Monoclinic FeSiO3 from first principles

The starting structure is Materials Project mp-18269.

Method
VASP relaxed the atoms and the lattice in PBE+U, with PBE PAW potentials (O, Si, Fe_pv), a 520 eV cutoff, Gaussian smearing of 0.05 eV, U = 5.3 eV on Fe d and 4×4×5 k-points along the computed cell's own vectors. r2SCAN was run once at that geometry, with no U, from the same starting spins. The spins are collinear and spin–orbit coupling is left out, so no moment has an orbital part. An atom's moment is the part within a sphere round it, so the atoms' moments needn't add up to the cell's. In a test, such moments on V to Ni lay typically 0.2 to 0.4 μB from measured ordered moments. In a test, a search of spin orders like the one below ended with antiparallel spins for three in four known antiferromagnets, and with parallel ones for seven in eight ferromagnets.

Computing times, on virtual CPUs of a shared Intel Xeon server
Method | k-points | Work | Runs | Total CPU time
PBE+U (VASP) | 4×4×5 | 1 cell of 20 atoms, relaxed | 7 | 3.2 h
r2SCAN (VASP) | 4×4×5 | 1 cell of 20 atoms, fixed geometry | 1 | 56 min
A total includes any relaxation, mostly from another method's geometry, and further runs for band edges, spin states, other properties or references, whose cells and meshes can differ.

The PBE+U formation energy is against the pure elements, each relaxed by the same method but with no U on Fe. It includes the fitted corrections of Wang et al. (2021) that the Materials Project uses: −0.687 eV for each O and −2.256 eV for each Fe. In a test on known compounds, such values lay typically 0.05 eV per atom from measured enthalpies, and over 0.18 in one case of ten. It doesn't show whether the crystal is stable against other compounds.

Results
Net spin moment of the 20-atom cell: PBE+U gives 16.00 μB, r2SCAN gives 16.00 μB
Formation energy: PBE+U gives −2.578 eV/atom
Volume: PBE+U gives 11.73 Å³ per atom

In PBE+U the state given has parallel spins, and a gap at the computed k-points. Its spins started with sizes of 5 μB on Fe. The crystal was first relaxed from a start with parallel spins, and two other patterns of signs were then tried at that geometry. The first state is the one given. The nearest other had antiparallel spins that cancel, and lay 2 meV per atom of Fe above it. So small a difference leaves the true order open. The relaxation kept the symmetry of the atoms and their starting spins. Any distortions of under 0.02 Å were then averaged out.

Structure
The crystal is monoclinic, C2/c (No. 15), with a = 10.109 Å, b = 9.163 Å, c = 5.439 Å, β = 111.4°. These and the sites are of the conventional cell, and the computed one has 20 atoms.

Element | Site | Position | Spin moment in PBE+U (μB) | Spin moment in r2SCAN (μB)
O | 8f | 0.3495, 0.0112, 0.0888 | 0.02 | 0.02
O | 8f | 0.1204, 0.2592, 0.1453 | 0.05 | 0.09
O | 8f | 0.1207, 0.0902, 0.6667 | 0.06 | 0.10
Si | 8f | 0.2059, 0.4129, 0.2110 | 0.01 | 0.01
Fe | 4e | 0, 0.7360, 1/4 | 3.74 | 3.62
Fe | 4e | 0, 0.0970, 1/4 | 3.77 | 3.69